Crystal record: AuInSn (F-43m)

This crystal was built from PtInSn (Pmmn; itself made from PtIn2 by substitution) by rearranging the In and Sn atoms into a pattern of space group F-43m, then replacing Pt by Au.

VASP relaxed the cell in PBEsol, with PBE PAW potentials (In_d, Sn_d, Au), a 450 eV cutoff, Gaussian smearing of 0.1 eV. A copy was also relaxed with the machine-learned potential PET-OMat-S and RPBE (Quantum ESPRESSO).

Computing times, on virtual CPUs of a shared server
Method | k-points | One run
PBEsol (VASP) | 11×11×11 | not given
RPBE (Quantum ESPRESSO) | 11×11×11 | 2 min on 2 CPUs
r2SCAN (VASP) | 11×11×11 | not given
PET-OMat-S | n/a | under 1 s on 1 CPU
One run is the wall time to compute the 3-atom cell from scratch, at fixed geometry with those k-points, plus any analysis of its bands, orbitals and charges, which differs between methods.

The density of states is a broadened average over interpolated bands, and can be 20% or more from the value at the Fermi level itself. The Fermi velocity is from interpolated bands, which at times puts it 10 to 20% too low.

data_AuInSn
_symmetry_space_group_name_H-M 'F-43m'
_symmetry_Int_Tables_number 216
_cell_length_a 6.601
_cell_length_b 6.601
_cell_length_c 6.601
_cell_angle_alpha 90
_cell_angle_beta 90
_cell_angle_gamma 90
loop_
_atom_site_label
_atom_site_fract_x
_atom_site_fract_y
_atom_site_fract_z
In1 0.25 0.25 0.75
Sn1 0.25 0.25 0.25
Au1 0 0 0.5

At 0 K, PBEsol finds no imaginary vibration at the zone centre.

Property | PBEsol | PET-OMat-S | RPBE
Formation energy (eV/atom) | −0.209 | −0.189 | n/a
Volume per atom (Å³) | 23.96 | 25.55 | 25.97
Bulk modulus (GPa) | 75 | 51 | n/a
Density of states at E_F (states/eV per atom) | 0.34 | n/a | 0.38
Shear modulus (GPa) | 17 | 15 | n/a
Debye temperature from elasticity (K) | 152 | 144 | n/a
Highest phonon at Γ (cm⁻¹) | 115 | 104 | n/a
Mean Fermi velocity (10⁵ m/s) | 10.9 | n/a | 10.5

It has no band gap in PBEsol.